Computed properties of In8GaBi2 (Immm)

The starting structure is a calculated one from the Alexandria database (agm005848002).

Method
We optimised the atoms and lattice with plane-wave r2SCAN in our DFT code, keeping the symmetry. We then ran vdW-DF3-opt1 (Quantum ESPRESSO) on the result. For comparison we relaxed it with PBEsol (our DFT code) and the machine-learned potential PET-OMAD-S.

Computing times, on virtual CPUs of a shared AMD EPYC server
Method | k-points | One run
r2SCAN (our DFT code) | 7×7×7 | 94 s on 2 CPUs
r2SCAN (VASP) | 7×7×7 | not given
PBEsol (our DFT code) | 7×7×7 | 1.8 min on 1 CPU
vdW-DF3-opt1 (Quantum ESPRESSO) | 7×7×7 | not given
r2SCAN+SOC (our DFT code) | 7×7×7 | 1.9 min on 6 CPUs
HSE06 (our DFT code) | 7×7×7 | 89 s on 16 CPUs
PET-OMAD-S | n/a | under 1 s on 1 CPU
One run is the wall time to compute the 11-atom cell from scratch, at fixed geometry with those k-points, plus any analysis of its bands, orbitals and charges, which differs between methods.

vdW-DF3-opt1 is a nonlocal van der Waals functional of the third generation, whose exchange and kernel were fitted together to molecular dimers. The density of states is a broadened average over interpolated bands, and can be 20% or more from the value at the Fermi level itself.

Structure
The crystal is orthorhombic (Immm). Its primitive cell in POSCAR format:
In8GaBi2
1.0
-4.532 0 0
0 8.1375 0
2.266 -4.0687 -8.2489
Ga In Bi
1 8 2
Direct
0.5 0 0
0 0.3135 0
0 0.6865 0
0.8796 0.8796 0.7592
0.1204 0.1204 0.2408
0.6341 0.8336 0.2681
0.3659 0.1664 0.7319
0.6341 0.4346 0.2681
0.3659 0.5654 0.7319
0.2412 0.7412 0.4823
0.7588 0.2588 0.5177

Properties
Formation energy (eV/atom): r2SCAN gives 0.034, PBEsol gives 0.033, PET-OMAD-S gives 0.037
Volume per atom (Å³): r2SCAN gives 27.66, PBEsol gives 26.77, PET-OMAD-S gives 26.78
Bulk modulus (GPa): PET-OMAD-S gives 41
Density of states within 0.4 eV of E_F (states/eV per atom): r2SCAN gives 0.42, PBEsol gives 0.44, vdW-DF3-opt1 gives 0.46
Highest phonon at Γ (cm⁻¹): PBEsol gives 117, PET-OMAD-S gives 118

It has no band gap in r2SCAN, and the states at the Fermi level are mainly In p and In s. It has none in HSE06 either.

Stability
At 0 K, PBEsol finds a vibration that is very soft or unstable. In r2SCAN it is unstable against its elements.